Relaxed structures from a DFT study of Sc on Si's site in SiC (F-43m)

They can include metastable forms, forms that only their symmetry keeps from distorting, and reference structures, such as a clean host or a free molecule. Many lattices were held, and may come from another functional.

A supercell with the defect (32 C, 1 Sc and 31 Si atoms, charge -1), relaxed in r2SCAN:
64
Lattice="0 8.7081 0 -8.7081 0 0 0 0 8.7081" pbc="T T T"
Si -4.354 0.001 0
Sc 0 0.001 0
Si -6.515 2.194 0.021
Si -4.354 4.355 0
Si 0 4.355 0
Si -2.193 6.516 0.021
C -3.265 1.09 1.089
C -5.423 3.286 1.089
C -1.089 3.266 1.089
C -7.619 5.444 1.089
C -3.285 5.424 1.089
C -5.443 7.62 1.089
C -7.497 1.212 1.211
C -1.211 7.498 1.211
Si -6.515 0.022 2.193
Si -8.687 2.194 2.193
Si -4.353 2.179 2.178
Si -6.53 4.356 2.178
Si -2.178 4.354 2.178
Si -4.355 6.531 2.178
Si -0.021 6.516 2.193
Si -2.193 8.688 2.193
C -5.423 1.09 3.285
C -1.089 1.09 3.265
C -7.619 3.286 3.285
C -3.266 3.267 3.266
C -5.442 5.443 3.266
C -1.089 5.424 3.285
C -7.619 7.62 3.265
C -3.285 7.62 3.285
Si -4.354 0.001 4.354
Si 0 0.001 4.354
Si -6.53 2.179 4.355
Si -2.178 2.179 4.353
Si -4.354 4.355 4.354
Si 0 4.355 4.354
Si -6.53 6.531 4.353
Si -2.178 6.531 4.355
C -7.619 1.09 5.443
C -3.285 1.09 5.423
C -5.442 3.267 5.442
C -1.089 3.286 5.423
C -7.619 5.424 5.423
C -3.266 5.443 5.442
C -5.423 7.62 5.423
C -1.089 7.62 5.443
Si -2.193 0.022 6.515
Si -4.355 2.179 6.53
Si -0.021 2.194 6.515
Si -6.53 4.354 6.53
Si -2.178 4.356 6.53
Si -8.687 6.516 6.515
Si -4.353 6.531 6.53
Si -6.515 8.688 6.515
C -1.211 1.212 7.497
C -7.497 7.498 7.497
C -5.443 1.09 7.619
C -7.619 3.266 7.619
C -3.285 3.286 7.619
C -5.423 5.424 7.619
C -1.089 5.444 7.619
C -3.265 7.62 7.619
Si -2.193 2.194 8.687
Si -6.515 6.516 8.687

A supercell with the defect (108 C, 1 Sc and 107 Si atoms, charge -1), relaxed in r2SCAN:
216
Lattice="0 13.0622 0 -13.0622 0 0 0 0 13.0622" pbc="T T T"
Si -8.712 0 0
Si -4.35 0 0
Si -10.865 2.197 0.023
Si -6.531 2.178 0
Si 0 4.35 0
Si -8.696 4.366 0.002
Si -10.884 6.531 0
Si -6.531 6.531 0
Si -2.178 6.531 0
Si -4.366 8.697 0.002
Si 0 8.712 0
Si -6.531 10.884 0
Si -2.196 10.866 0.022
C -7.619 1.089 1.09
C -3.267 1.089 1.089
C -9.767 3.295 1.091
C -5.445 3.269 1.091
C -1.09 3.266 1.09
C -11.973 5.443 1.09
C -7.612 5.45 1.09
C -3.269 5.445 1.091
C -9.794 7.617 1.091
C -5.45 7.612 1.09
C -1.09 7.619 1.09
C -11.973 9.795 1.089
C -7.617 9.793 1.091
C -3.295 9.768 1.09
C -9.796 11.973 1.09
C -5.443 11.973 1.09
C -11.846 1.216 1.217
C -1.215 11.848 1.215
Si -10.865 0.022 2.197
Si -6.531 0 2.178
Si -13.041 2.197 2.197
Si -8.703 2.182 2.182
Si -4.353 2.176 2.176
Si -10.88 4.359 2.182
Si -6.53 4.356 2.179
Si -2.176 4.353 2.176
Si -8.706 6.532 2.179
Si -4.356 6.531 2.179
Si 0 6.531 2.178
Si -10.886 8.709 2.176
Si -6.532 8.706 2.179
Si -2.182 8.704 2.182
Si -8.709 10.886 2.176
Si -4.358 10.88 2.182
Si -0.022 10.866 2.196
Si -2.196 13.04 2.196
C -9.767 1.09 3.295
C -5.445 1.09 3.269
C -1.089 1.089 3.267
C -11.972 3.295 3.295
C -7.615 3.27 3.27
C -3.267 3.266 3.267
C -9.792 5.447 3.27
C -5.443 5.443 3.268
C -1.091 5.445 3.269
C -11.972 7.617 3.269
C -7.619 7.619 3.268
C -3.27 7.615 3.27
C -9.796 9.796 3.267
C -5.447 9.792 3.27
C -1.09 9.768 3.295
C -11.973 11.973 3.267
C -7.617 11.972 3.269
C -3.295 11.972 3.295
Si 0 0 4.35
Si -8.696 0.002 4.366
Si -10.88 2.182 4.359
Si -6.53 2.179 4.356
Si -2.176 2.176 4.353
Si -13.061 4.366 4.366
Si -8.706 4.356 4.356
Si -4.354 4.354 4.354
Si -10.883 6.532 4.356
Si -6.531 6.531 4.355
Si -2.179 6.531 4.356
Si -8.708 8.708 4.354
Si -4.356 8.707 4.356
Si -0.002 8.697 4.366
Si -10.886 10.887 4.353
Si -6.532 10.884 4.356
Si -2.182 10.88 4.358
Si -4.366 13.061 4.366
C -11.973 1.09 5.443
C -3.269 1.09 5.445
C -9.792 3.27 5.447
C -5.443 3.268 5.443
C -1.091 3.269 5.445
C -7.618 5.444 5.444
C -3.268 5.443 5.443
C -9.794 7.619 5.443
C -5.444 7.618 5.444
C -1.09 7.612 5.45
C -11.972 9.793 5.445
C -7.619 9.794 5.443
C -3.27 9.792 5.447
C -9.794 11.972 5.445
C -5.45 11.972 5.45
C -1.09 11.973 5.443
C -7.612 1.09 5.45
C -11.972 5.45 5.45
Si -10.884 0 6.531
Si -6.531 0 6.531
Si -2.178 0 6.531
Si -8.706 2.179 6.532
Si -4.356 2.179 6.53
Si 0 2.178 6.531
Si -10.883 4.356 6.532
Si -6.531 4.355 6.531
Si -2.179 4.356 6.53
Si -8.707 6.531 6.531
Si -4.355 6.531 6.531
Si 0 6.531 6.531
Si -10.883 8.706 6.53
Si -6.531 8.707 6.531
Si -2.179 8.706 6.532
Si -8.706 10.884 6.53
Si -4.356 10.884 6.532
Si 0 10.884 6.531
C -9.794 1.09 7.617
C -5.45 1.09 7.612
C -1.09 1.089 7.619
C -11.972 3.269 7.617
C -7.62 3.268 7.62
C -3.27 3.27 7.615
C -9.794 5.443 7.62
C -5.444 5.444 7.618
C -1.09 5.45 7.612
C -11.972 7.612 7.612
C -7.618 7.618 7.618
C -3.268 7.619 7.619
C -9.792 9.792 7.615
C -5.443 9.794 7.619
C -1.091 9.793 7.617
C -11.973 11.972 7.619
C -7.612 11.972 7.612
C -3.269 11.972 7.617
Si -4.366 0.002 8.696
Si 0 0 8.712
Si -10.887 2.176 8.71
Si -6.532 2.179 8.706
Si -2.182 2.182 8.703
Si -8.708 4.354 8.708
Si -4.356 4.356 8.706
Si -0.002 4.366 8.696
Si -10.883 6.53 8.706
Si -6.531 6.531 8.707
Si -2.179 6.532 8.706
Si -13.061 8.696 8.696
Si -8.706 8.706 8.706
Si -4.354 8.708 8.708
Si -10.88 10.88 8.703
Si -6.53 10.884 8.706
Si -2.176 10.886 8.709
Si -8.696 13.061 8.696
C -11.973 1.089 9.796
C -7.617 1.09 9.794
C -3.295 1.09 9.767
C -9.796 3.266 9.796
C -5.447 3.27 9.792
C -1.091 3.295 9.767
C -11.972 5.445 9.794
C -7.62 5.443 9.794
C -3.27 5.447 9.792
C -9.792 7.615 9.792
C -5.443 7.619 9.794
C -1.091 7.617 9.794
C -11.972 9.767 9.767
C -7.615 9.792 9.792
C -3.267 9.796 9.796
C -9.767 11.972 9.767
C -5.445 11.972 9.794
C -1.09 11.973 9.796
Si -6.531 0 10.884
Si -2.197 0.022 10.865
Si -8.71 2.176 10.887
Si -4.359 2.182 10.88
Si -0.023 2.197 10.865
Si -10.887 4.353 10.887
Si -6.532 4.356 10.883
Si -2.182 4.359 10.88
Si -8.706 6.53 10.883
Si -4.356 6.532 10.883
Si 0 6.531 10.884
Si -10.88 8.704 10.88
Si -6.53 8.706 10.883
Si -2.176 8.709 10.886
Si -13.041 10.865 10.865
Si -8.703 10.88 10.88
Si -4.353 10.887 10.886
Si -10.865 13.04 10.865
C -1.217 1.216 11.846
C -11.846 11.845 11.846
C -9.796 1.089 11.973
C -5.443 1.09 11.973
C -11.973 3.266 11.973
C -7.617 3.269 11.972
C -3.295 3.295 11.972
C -9.794 5.445 11.972
C -5.45 5.45 11.972
C -1.09 5.443 11.973
C -11.973 7.619 11.973
C -7.612 7.612 11.972
C -3.269 7.617 11.972
C -9.767 9.767 11.972
C -5.445 9.793 11.972
C -1.089 9.795 11.973
C -7.619 11.972 11.973
C -3.267 11.973 11.973
Si -2.197 2.197 13.041
Si -10.865 10.865 13.041
Sc -13.059 0.003 13.059
Si -4.366 4.366 13.061
Si -8.696 8.696 13.061

A supercell with the defect (32 C, 1 Sc and 31 Si atoms, charge -1), relaxed in HSE06 with r2SCAN's correction to the forces for the k-mesh:
64
Lattice="0 8.6873 0 -8.6873 0 0 0 0 8.6873" pbc="T T T"
Sc 0 0.001 0
Si -6.497 2.19 0.02
Si -2.188 6.499 0.019
C -3.258 1.086 1.088
C -5.411 3.276 1.088
C -1.088 3.256 1.088
C -7.602 5.429 1.088
C -3.278 5.409 1.088
C -5.431 7.6 1.088
C -7.481 1.207 1.208
C -1.209 7.478 1.209
Si -6.497 0.022 2.188
Si -8.666 2.19 2.188
Si -4.342 2.174 2.172
Si -6.513 4.345 2.172
Si -2.172 4.344 2.172
Si -4.344 6.515 2.172
Si -0.019 6.499 2.188
Si -2.188 8.668 2.188
C -5.411 1.086 3.278
C -1.088 1.086 3.258
C -7.601 3.276 3.278
C -3.26 3.258 3.26
C -5.43 5.428 3.26
C -1.088 5.409 3.278
C -7.602 7.6 3.258
C -3.278 7.6 3.278
Si -8.686 0.001 4.343
Si -4.343 0.001 4.343
Si -6.513 2.174 4.344
Si -2.172 2.174 4.342
Si -8.686 4.345 4.343
Si -4.343 4.345 4.343
Si -6.513 6.515 4.342
Si -2.172 6.515 4.344
C -7.602 1.086 5.431
C -3.278 1.086 5.411
C -5.43 3.258 5.43
C -1.088 3.276 5.411
C -7.601 5.409 5.411
C -3.26 5.428 5.43
C -5.411 7.6 5.411
C -1.088 7.6 5.431
Si -2.188 0.022 6.497
Si -4.344 2.174 6.513
Si -0.02 2.19 6.497
Si -6.513 4.344 6.513
Si -2.172 4.345 6.513
Si -8.666 6.499 6.497
Si -4.342 6.515 6.513
Si -6.497 8.668 6.498
C -1.208 1.207 7.481
C -7.481 7.479 7.481
C -5.431 1.086 7.602
C -7.602 3.256 7.602
C -3.278 3.276 7.601
C -5.411 5.409 7.601
C -1.088 5.429 7.602
C -3.258 7.6 7.602
Si -4.343 0.001 8.686
Si -2.188 2.19 8.666
Si -8.686 4.345 8.686
Si -4.343 4.345 8.686
Si -6.497 6.499 8.666

A supercell with the defect (32 C, 1 Sc and 31 Si atoms, charge -1), relaxed in PBEsol with r2SCAN's correction to the forces for the k-mesh:
64
Lattice="0 8.7165 0 -8.7165 0 0 0 0 8.7165" pbc="T T T"
Si -4.357 0.001 -0.001
Si -6.52 2.196 0.017
Si 0.001 4.359 -0.001
Si -2.193 6.523 0.017
C -3.27 1.09 1.092
C -5.43 3.286 1.091
C -1.092 3.267 1.092
C -7.627 5.447 1.092
C -3.288 5.429 1.091
C -5.449 7.625 1.092
C -7.509 1.207 1.21
C -1.208 7.509 1.208
Si -6.521 0.018 2.194
Si -8.698 2.196 2.194
Si -4.357 2.181 2.18
Si -6.535 4.359 2.18
Si -2.179 4.359 2.179
Si -4.357 6.537 2.179
Si -0.017 6.523 2.193
Si -2.193 8.7 2.193
C -5.43 1.089 3.288
C -1.092 1.09 3.27
C -7.628 3.286 3.288
C -3.27 3.269 3.27
C -5.448 5.446 3.27
C -1.091 5.429 3.288
C -7.627 7.625 3.27
C -3.288 7.626 3.288
Si -4.357 0.001 4.357
Si 0.001 0.001 4.357
Si -6.535 2.181 4.357
Si -2.18 2.181 4.357
Si -8.716 4.359 4.357
Si -4.357 4.359 4.357
Si -6.535 6.537 4.357
Si -2.179 6.537 4.357
C -7.627 1.089 5.449
C -3.288 1.089 5.43
C -5.448 3.269 5.448
C -1.091 3.286 5.43
C -7.628 5.428 5.43
C -3.27 5.446 5.448
C -5.43 7.625 5.43
C -1.092 7.625 5.449
Si -2.194 0.018 6.521
Si -4.357 2.181 6.535
Si -0.017 2.196 6.52
Si -6.535 4.359 6.535
Si -2.179 4.359 6.535
Si -8.698 6.522 6.521
Si -4.357 6.537 6.535
Si -6.52 8.699 6.52
C -1.21 1.207 7.509
C -7.509 7.506 7.509
C -5.449 1.089 7.627
C -7.627 3.267 7.627
C -3.288 3.286 7.628
C -5.43 5.428 7.628
C -1.092 5.447 7.627
C -3.27 7.625 7.627
Sc -8.713 0.003 8.713
Si -2.194 2.196 8.698
Si -4.357 4.359 8.716
Si -6.521 6.522 8.698
